Relaxed structures: ZnSnAs2

A uniaxial stress strained ZnSnAs2 along [110]. Positive strain is tensile. The atoms and the rest of the lattice relaxed, so that the only stress is the imposed one.

ZnSnAs2 (I-42d), +0.8% uniaxial strain along [110], relaxed in HSE06 (VASP):
{"group": "Fdd2", "cell": {"a": 8.317, "b": 8.382, "c": 11.735}, "sites": [["As", "16b", 0.0096, 0.2405, 0.3747], ["Sn", "8a", 0, 0, 0.7504], ["Zn", "8a", 0, 0, 0.2502]]}

ZnSnAs2 (I-42d), +0.8% uniaxial strain along [110], relaxed in PBEsol (VASP):
{"group": "Fdd2", "cell": {"a": 8.265, "b": 8.332, "c": 11.698}, "sites": [["As", "16b", 0.0127, 0.2375, 0.3747], ["Sn", "8a", 0, 0, 0.7503], ["Zn", "8a", 0, 0, 0.2503]]}

ZnSnAs2 (I-42d), +0.8% uniaxial strain along [110], relaxed in r2SCAN (VASP):
{"group": "Fdd2", "cell": {"a": 8.292, "b": 8.359, "c": 11.724}, "sites": [["As", "16b", 0.0115, 0.2386, 0.3747], ["Sn", "8a", 0, 0, 0.7503], ["Zn", "8a", 0, 0, 0.2503]]}

ZnSnAs2 (I-42d), +1.6% uniaxial strain along [110], relaxed in HSE06 (VASP):
{"group": "Fdd2", "cell": {"a": 8.317, "b": 8.448, "c": 11.689}, "sites": [["As", "16b", 0.0095, 0.2408, 0.3744], ["Sn", "8a", 0, 0, 0.7507], ["Zn", "8a", 0, 0, 0.2504]]}

ZnSnAs2 (I-42d), +1.6% uniaxial strain along [110], relaxed in PBEsol (VASP):
{"group": "Fdd2", "cell": {"a": 8.266, "b": 8.398, "c": 11.648}, "sites": [["As", "16b", 0.0127, 0.2378, 0.3744], ["Sn", "8a", 0, 0, 0.7506], ["Zn", "8a", 0, 0, 0.2506]]}

ZnSnAs2 (I-42d), +1.6% uniaxial strain along [110], relaxed in r2SCAN (VASP):
{"group": "Fdd2", "cell": {"a": 8.291, "b": 8.426, "c": 11.679}, "sites": [["As", "16b", 0.0114, 0.2389, 0.3744], ["Sn", "8a", 0, 0, 0.7507], ["Zn", "8a", 0, 0, 0.2504]]}

ZnSnAs2 (I-42d), +2.4% uniaxial strain along [110], relaxed in HSE06 (VASP):
{"group": "Fdd2", "cell": {"a": 8.316, "b": 8.515, "c": 11.643}, "sites": [["As", "16b", 0.0094, 0.2411, 0.3741], ["Sn", "8a", 0, 0, 0.751], ["Zn", "8a", 0, 0, 0.2507]]}

ZnSnAs2 (I-42d), +2.4% uniaxial strain along [110], relaxed in PBEsol (VASP):
{"group": "Fdd2", "cell": {"a": 8.266, "b": 8.465, "c": 11.599}, "sites": [["As", "16b", 0.0126, 0.238, 0.3741], ["Sn", "8a", 0, 0, 0.7509], ["Zn", "8a", 0, 0, 0.2509]]}

ZnSnAs2 (I-42d), +2.4% uniaxial strain along [110], relaxed in r2SCAN (VASP):
{"group": "Fdd2", "cell": {"a": 8.291, "b": 8.492, "c": 11.633}, "sites": [["As", "16b", 0.0113, 0.2391, 0.3741], ["Sn", "8a", 0, 0, 0.7511], ["Zn", "8a", 0, 0, 0.2506]]}

ZnSnAs2 (I-42d), +2.4% uniaxial strain along [110], other dimensions held, relaxed in HSE06 (VASP):
{"group": "Fdd2", "cell": {"a": 8.315, "b": 8.515, "c": 11.784}, "sites": [["As", "16b", 0.0093, 0.2411, 0.3742], ["Sn", "8a", 0, 0, 0.751], ["Zn", "8a", 0, 0, 0.2507]]}

ZnSnAs2 (I-42d), +2.4% uniaxial strain along [110], other dimensions held, relaxed in PBEsol (VASP):
{"group": "Fdd2", "cell": {"a": 8.266, "b": 8.465, "c": 11.747}, "sites": [["As", "16b", 0.0125, 0.2381, 0.3741], ["Sn", "8a", 0, 0, 0.7509], ["Zn", "8a", 0, 0, 0.2509]]}

ZnSnAs2 (I-42d), +2.4% uniaxial strain along [110], other dimensions held, relaxed in r2SCAN (VASP):
{"group": "Fdd2", "cell": {"a": 8.293, "b": 8.492, "c": 11.77}, "sites": [["As", "16b", 0.0112, 0.2392, 0.3742], ["Sn", "8a", 0, 0, 0.7511], ["Zn", "8a", 0, 0, 0.2505]]}
